Relaxed structures: Co3S4

In Co3S4, a fraction x of the Co atoms was replaced by Cu. Every composition used one cell of 14 atoms with 6 of these sites, and the atoms and the lattice relaxed.

CoCu2S4 (Imma), relaxed in PBEsol (VASP):
{"group": "Imma", "cell": {"a": 6.665, "b": 6.714, "c": 9.551}, "sites": [["Co", "4c", 0.25, 0.25, 0.25], ["Cu", "4a", 0, 0, 0], ["Cu", "4e", 0, 0.25, 0.6237], ["S", "8h", 0, 0.0295, 0.2462], ["S", "8i", 0.2358, 0.25, 0.0181]]}

CoCu5S8 (R-3m), relaxed in PBEsol (VASP):
{"group": "R-3m", "cell": {"a": 6.728, "c": 16.743}, "sites": [["Co", "3b", 0, 0, 0.5], ["Cu", "6c", 0, 0, 0.128], ["Cu", "9e", 0, 0.5, 0], ["S", "6c", 0, 0, 0.26], ["S", "18h", 0.0303, 0.5151, 0.2475]]}

Cu3S4 (Fd-3m), relaxed in r2SCAN (VASP):
{"group": "Fd-3m", "origin": 2, "cell": {"a": 9.717}, "sites": [["Cu", "8a", 0.125, 0.125, 0.125], ["Cu", "16d", 0, 0, 0.5], ["S", "32e", 0.0074, 0.0074, 0.7426]]}

Cu3S4 (Fd-3m), relaxed in PBEsol (VASP):
{"group": "Fd-3m", "origin": 2, "cell": {"a": 9.632}, "sites": [["Cu", "8a", 0.125, 0.125, 0.125], ["Cu", "16d", 0, 0, 0.5], ["S", "32e", 0.0077, 0.0077, 0.7423]]}
